Hexagonal TlNbC2 from first principles

TlNbC2 was built from GaVC2 (P63mc; itself made from SiC by substitution) by replacing V by Nb, then replacing Ga by Tl.

How was it computed?
The geometry is from PBE (GPAW, 550 eV cutoff) under symmetry constraints. Single-point runs followed with G0W0@PBEsol (VASP). Values from the machine-learned potential MACE-MPA-0+D3(BJ) follow a separate relaxation.

Computing times, on virtual CPUs of a shared server
Method | k-points | One run
PBE (GPAW) | 9×9×3 | 72 s on 2 CPUs
r2SCAN (VASP) | 9×9×3 | not given
HSE06@PBE (GPAW) | 5×5×2 | 3.7 min on 2 CPUs
G0W0@PBEsol (VASP) | 4×4×1 | not given
MACE-MPA-0+D3(BJ) | n/a | under 1 s on 1 CPU
One run is the wall time to compute the 8-atom cell from scratch, at fixed geometry with those k-points, plus any analysis of its bands, orbitals and charges, which differs between methods.

The G0W0@PBEsol gap is rough, as its k-mesh is coarse. Spin-orbit coupling is left out of the properties listed below, though the crystal holds Tl. The formation energy's elemental references include diamond-cubic C.

Where are the atoms?
The crystal is hexagonal (P63mc). Its primitive cell in extended XYZ format, in Å:
8
Lattice="3.6065 0 0 -1.8032 3.1233 0 0 0 11.7267" pbc="T T T"
C 1.803 1.041 9.038
C 0 2.082 3.175
C 0 0 5.59
C 0 0 11.454
Nb 1.803 1.041 11.001
Nb 0 2.082 5.137
Tl 0 0 8.097
Tl 0 0 2.233

Nb has 4 C at 1.96 to 2.13 Å; Tl has 4 C at 2.29 to 2.51 Å.

What does the calculation predict?
Property | PBE | G0W0@PBEsol | MACE-MPA-0+D3(BJ)
Band gap (eV) | 0.28 | 0.39 | n/a
Formation energy (eV/atom) | 0.802 | n/a | 0.876
Volume per atom (Å³) | 16.51 | n/a | 16.02
Bulk modulus (GPa) | 102 | n/a | 73
Shear modulus (GPa) | 34 | n/a | 23
Debye temperature from elasticity (K) | 269 | n/a | 219

The hybrid HSE06@PBE in the program GPAW disagrees on the band gap, giving 0.79 eV.

What is known of its stability?
At 0 K, PBE finds no imaginary vibration at the zone centre. In PBE it is unstable against its elements.